Hf3NbRh12 (Im-3m)

This crystal was built from NbRh3 (Pm-3m) by replacing 75% of the Nb by Hf in an ordered pattern.

Method
Structure relaxed by r2SCAN in the program VASP. Relaxed separately: PBEsol (Quantum ESPRESSO) and the machine-learned potential PET-OMAD-S.

Computing times, on virtual CPUs of a shared Intel Xeon server
Method | k-points | One run
r2SCAN (VASP) | 6×6×6 | not given
r2SCAN (GPAW) | 6×6×6 | 4.8 min on 8 CPUs
PBEsol (Quantum ESPRESSO) | 6×6×6 | not given
TM (VASP) | 6×6×6 | not given
PET-OMAD-S | n/a | under 1 s on 1 CPU
One run is the wall time to compute the 16-atom cell from scratch, at fixed geometry with those k-points, plus any analysis of its bands, orbitals and charges, which differs between methods.

The density of states is a broadened average over interpolated bands, and can be 20% or more from the value at the Fermi level itself.

Structure
data_Hf3NbRh12
_symmetry_space_group_name_H-M 'Im-3m'
_symmetry_Int_Tables_number 229
_cell_length_a 7.803
_cell_length_b 7.803
_cell_length_c 7.803
_cell_angle_alpha 90
_cell_angle_beta 90
_cell_angle_gamma 90
loop_
_atom_site_label
_atom_site_fract_x
_atom_site_fract_y
_atom_site_fract_z
Hf1 0 0 0.5
Nb1 0 0 0
Rh1 0 0.2483 0.2483

Stability
At 0 K, PET-OMAD-S finds no imaginary vibration at the zone centre. Its r2SCAN energy of mixing from NbRh3 and HfRh3 in the Pm-3m structure is −8 meV/atom.

Properties
Property | Method and value
Formation energy (eV/atom) | r2SCAN gives −0.756, PBEsol gives −0.713, PET-OMAD-S gives −0.704
Volume per atom (Å³) | r2SCAN gives 14.85, PBEsol gives 14.61, PET-OMAD-S gives 14.58
Bulk modulus (GPa) | PET-OMAD-S gives 229
Density of states within 0.4 eV of E_F (states/eV per atom) | r2SCAN gives 0.76, PBEsol gives 0.83

It has no band gap in r2SCAN, and the states at the Fermi level are mainly Rh d.